Relaxed structures: KTaO3

The amount of Cs in KTaO3 was varied, by putting it in place of one K atom in cells of 35 and 20 atoms. In each cell the atoms and the lattice relaxed.

Cs substituting for K in KTaO3 (Pm-3m), 14.3% Cs, relaxed in HSE06 (VASP):
{"group": "R-3", "cell": {"a": 14.979, "c": 6.937}, "sites": [["Cs", "3a", 0, 0, 0], ["K", "18f", 0.0477, 0.2378, 0.6675], ["O", "9e", 0, 0.5, 0], ["O", "18f", 0.0242, 0.6203, 0.3307], ["O", "18f", 0.0242, 0.1208, 0.3374], ["O", "18f", 0.0732, 0.8548, 0.9992], ["Ta", "3b", 0, 0, 0.5], ["Ta", "18f", 0.048, 0.2395, 0.1673]]}

Cs substituting for K in KTaO3 (Pm-3m), 14.3% Cs, relaxed in PBEsol (VASP):
{"group": "R-3", "cell": {"a": 14.985, "c": 6.939}, "sites": [["Cs", "3a", 0, 0, 0], ["K", "18f", 0.0477, 0.2378, 0.6675], ["O", "9e", 0, 0.5, 0], ["O", "18f", 0.0242, 0.1208, 0.3374], ["O", "18f", 0.0242, 0.6204, 0.3307], ["O", "18f", 0.0732, 0.8547, 0.9991], ["Ta", "3b", 0, 0, 0.5], ["Ta", "18f", 0.048, 0.2394, 0.1673]]}

Cs substituting for K in KTaO3 (Pm-3m), 14.3% Cs, relaxed in r2SCAN (VASP):
{"group": "R-3", "cell": {"a": 15.013, "c": 6.953}, "sites": [["Cs", "3a", 0, 0, 0], ["K", "18f", 0.0477, 0.2378, 0.6676], ["O", "9e", 0, 0.5, 0], ["O", "18f", 0.0243, 0.6205, 0.3305], ["O", "18f", 0.0243, 0.121, 0.3377], ["O", "18f", 0.0733, 0.8546, 0.9991], ["Ta", "3b", 0, 0, 0.5], ["Ta", "18f", 0.0481, 0.2395, 0.1674]]}

Cs substituting for K in KTaO3 (Pm-3m), 25% Cs, relaxed in HSE06 (VASP):
{"group": "Im-3m", "cell": {"a": 8.031}, "sites": [["Cs", "2a", 0, 0, 0], ["K", "6b", 0, 0, 0.5], ["O", "24h", 0, 0.2529, 0.2529], ["Ta", "8c", 0.25, 0.25, 0.25]]}

Cs substituting for K in KTaO3 (Pm-3m), 25% Cs, relaxed in PBEsol (VASP):
{"group": "Im-3m", "cell": {"a": 8.034}, "sites": [["Cs", "2a", 0, 0, 0], ["K", "6b", 0, 0, 0.5], ["O", "24h", 0, 0.2529, 0.2529], ["Ta", "8c", 0.25, 0.25, 0.25]]}

Cs substituting for K in KTaO3 (Pm-3m), 25% Cs, relaxed in r2SCAN (VASP):
{"group": "Im-3m", "cell": {"a": 8.052}, "sites": [["Cs", "2a", 0, 0, 0], ["K", "6b", 0, 0, 0.5], ["O", "24h", 0, 0.2531, 0.2531], ["Ta", "8c", 0.25, 0.25, 0.25]]}

Cs substituting for K in KTaO3 (Pm-3m), 25% Cs, relaxed in WC (GPAW):
{"group": "Im-3m", "cell": {"a": 8.037}, "sites": [["Cs", "2a", 0, 0, 0], ["K", "6b", 0, 0, 0.5], ["O", "24h", 0, 0.2529, 0.2529], ["Ta", "8c", 0.25, 0.25, 0.25]]}
